Relaxed structures: ScInTe2

One point defect at a time was put into ScInTe2: In vacancy; Te vacancy (site 1 of 2); H interstitial. The perfect cell has 28 atoms. Its lattice was held, and the atoms relaxed.

A neutral In vacancy in ScInTe2 (R3m), 28-atom cell, relaxed in r2SCAN:
{"group": "R3", "cell": {"a": 11.101, "c": 24.502}, "sites": [["In", "9b", 0.0504, 0.8072, 0.7846], ["In", "9b", 0.1413, 0.4236, 0.1186], ["Sc", "3a", 0, 0, 0.2818], ["Sc", "9b", 0.0499, 0.8115, 0.9532], ["Sc", "9b", 0.1387, 0.4275, 0.2861], ["Te", "3a", 0, 0, 0.6869], ["Te", "3a", 0, 0, 0.8836], ["Te", "9b", 0.0461, 0.8079, 0.5501], ["Te", "9b", 0.0477, 0.8114, 0.353], ["Te", "9b", 0.1414, 0.426, 0.8829], ["Te", "9b", 0.1436, 0.4279, 0.6877]]}

A neutral In vacancy in ScInTe2 (R3m), 28-atom cell, relaxed in PBEsol:
{"group": "R3", "cell": {"a": 10.834, "c": 24.126}, "sites": [["In", "9b", 0.0487, 0.8079, 0.0705], ["In", "9b", 0.1412, 0.4253, 0.4043], ["Sc", "3a", 0, 0, 0.5676], ["Sc", "9b", 0.0501, 0.8114, 0.2389], ["Sc", "9b", 0.1382, 0.4272, 0.5718], ["Te", "3a", 0, 0, 0.1676], ["Te", "3a", 0, 0, 0.9739], ["Te", "9b", 0.0459, 0.8078, 0.8342], ["Te", "9b", 0.0477, 0.8115, 0.6404], ["Te", "9b", 0.1419, 0.4265, 0.1668], ["Te", "9b", 0.1443, 0.4285, 0.9751]]}

A neutral Te vacancy (site 1 of 2) in ScInTe2 (R3m), 28-atom cell, relaxed in r2SCAN:
{"group": "R3", "cell": {"a": 11.101, "c": 24.502}, "sites": [["In", "3a", 0, 0, 0.2534], ["In", "9b", 0.0378, 0.8583, 0.9554], ["In", "9b", 0.1342, 0.4176, 0.2552], ["Sc", "3a", 0, 0, 0.428], ["Sc", "9b", 0.0509, 0.7966, 0.0976], ["Sc", "9b", 0.1418, 0.4303, 0.4243], ["Te", "3a", 0, 0, 0.8202], ["Te", "9b", 0.0498, 0.806, 0.6882], ["Te", "9b", 0.0547, 0.8149, 0.4961], ["Te", "9b", 0.1451, 0.4313, 0.824], ["Te", "9b", 0.1466, 0.4275, 0.0236]]}

A neutral Te vacancy (site 1 of 2) in ScInTe2 (R3m), 28-atom cell, relaxed in PBEsol:
{"group": "R3", "cell": {"a": 10.834, "c": 24.126}, "sites": [["In", "3a", 0, 0, 0.6846], ["In", "9b", 0.0409, 0.8501, 0.3725], ["In", "9b", 0.1376, 0.4175, 0.687], ["Sc", "3a", 0, 0, 0.8586], ["Sc", "9b", 0.0512, 0.7974, 0.5264], ["Sc", "9b", 0.1407, 0.4283, 0.8531], ["Te", "3a", 0, 0, 0.2521], ["Te", "9b", 0.0505, 0.8062, 0.1159], ["Te", "9b", 0.0547, 0.8123, 0.9282], ["Te", "9b", 0.1447, 0.4293, 0.2557], ["Te", "9b", 0.1484, 0.4286, 0.4515]]}

A neutral H interstitial in ScInTe2 (R3m), 28-atom cell, relaxed in r2SCAN:
{"group": "R3", "cell": {"a": 11.101, "c": 24.502}, "sites": [["H", "3a", 0, 0, 0.8806], ["In", "3a", 0, 0, 0.5463], ["In", "9b", 0.0576, 0.8155, 0.2112], ["In", "9b", 0.1663, 0.4585, 0.5449], ["Sc", "3a", 0, 0, 0.7135], ["Sc", "9b", 0.0485, 0.8113, 0.3791], ["Sc", "9b", 0.1408, 0.4286, 0.7122], ["Te", "3a", 0, 0, 0.1132], ["Te", "3a", 0, 0, 0.3095], ["Te", "9b", 0.0468, 0.8073, 0.9771], ["Te", "9b", 0.0484, 0.808, 0.7805], ["Te", "9b", 0.1436, 0.4292, 0.1132], ["Te", "9b", 0.1437, 0.4298, 0.3111]]}

A neutral H interstitial in ScInTe2 (R3m), 28-atom cell, relaxed in PBEsol:
{"group": "R3", "cell": {"a": 10.834, "c": 24.126}, "sites": [["H", "3a", 0, 0, 0.5963], ["In", "3a", 0, 0, 0.2599], ["In", "9b", 0.0552, 0.8145, 0.9258], ["In", "9b", 0.1619, 0.4529, 0.2594], ["Sc", "3a", 0, 0, 0.4278], ["Sc", "9b", 0.0484, 0.8113, 0.0935], ["Sc", "9b", 0.1411, 0.4287, 0.4262], ["Te", "3a", 0, 0, 0.0222], ["Te", "3a", 0, 0, 0.8288], ["Te", "9b", 0.0471, 0.8066, 0.6897], ["Te", "9b", 0.0485, 0.8079, 0.4962], ["Te", "9b", 0.1424, 0.4289, 0.8294], ["Te", "9b", 0.1435, 0.4297, 0.0233]]}
